Orthorhombic AlGaTe3 from first principles

AlGaTe3 was modelled from Al2Se3 (I41md) by replacing Se by Te, then making a 1 + 1 superlattice of Al and Ga (001) planes.

The geometry is from HSE06 (VASP, 450 eV cutoff) under symmetry constraints. Values from r2SCAN (VASP) and the machine-learned potential PET-OMat-S follow a separate relaxation.

Computing times, on virtual CPUs of a shared Intel Xeon server
Method | k-points | One run
HSE06 (VASP) | 2×2×2 | 12 min on 2 CPUs
r2SCAN (VASP) | 4×4×4 | 2.8 min on 2 CPUs
TPSS (VASP) | 4×4×4 | 10 min on 1 CPU
PBE0 (VASP) | 2×2×2 | 3.8 min on 2 CPUs
PET-OMat-S | n/a | under 1 s on 1 CPU
One run is the wall time to compute the 10-atom cell from scratch, at fixed geometry with those k-points, plus any analysis of its bands, orbitals and charges, which differs between methods. Semilocal runs correct the energies, forces and stresses of HSE06 (VASP) for a coarse k-mesh, and a single run's time leaves them out.

Spin-orbit coupling is left out of the properties listed below, though the crystal holds Te. Optical values are for the mean permittivity over polarisations, from direct transitions, broadened by 0.1 eV or more, and lack excitons, local fields and phonons. They have a k-mesh of their own (6×6×6), which can leave them a few per cent off. For HSE06 they come from its own bands, often on a coarser mesh. The onset of absorption is not the band gap. In tests on known crystals, it was typically 23% too low in PBEsol and 8% too low in r2SCAN, but 9% too high with the hybrid HSE06. In tests on transparent crystals, the index at 589 nm was typically 11% too high in PBEsol and 6% too high in r2SCAN, and 3 or 4% off with the hybrid HSE06. The HSE06 k-mesh is coarse, which can put its gap about 0.1 eV off.

The crystal is orthorhombic (Imm2). Its primitive cell in extended XYZ format, in Å:
10
Lattice="7.7717 0 0 0 7.721 0 -3.8859 3.8605 5.9953" pbc="T T T"
Ga 2.082 3.86 5.987
Ga -2.082 3.86 5.987
Al 3.886 5.952 3.004
Al 3.886 9.49 3.004
Te 3.886 3.86 1.497
Te 0 3.86 4.464
Te 5.854 7.721 2.634
Te 3.886 5.818 5.631
Te 1.918 7.721 2.634
Te 3.886 9.624 5.631

At 0 K, PET-OMat-S finds almost no stiffness against one strain.

Property | HSE06 | r2SCAN | PET-OMat-S
Band gap (eV) | 1.70 | 1.25 | n/a
Formation energy (eV/atom) | −0.490 | −0.463 | −0.380
Volume per atom (Å³) | 35.97 | 35.79 | 37.06
Onset of strong absorption (10 per μm), in eV | 3.14 | 2.74 | n/a
Reflectance at 589 nm (%) | 22.4 | 25.6 | n/a

In HSE06 the gap is indirect; the valence edge is mainly Te p; the conduction edge is mainly Te p and Ga s. PBE0 typically makes a semiconductor's gap 0.5 eV too wide. The hybrid PBE0 in the program VASP disagrees on the band gap, giving 2.35 eV. SOGGA typically makes a semiconductor's gap 1.2 eV too narrow. SOGGA in the program VASP disagrees on the band gap, giving 0.77 eV.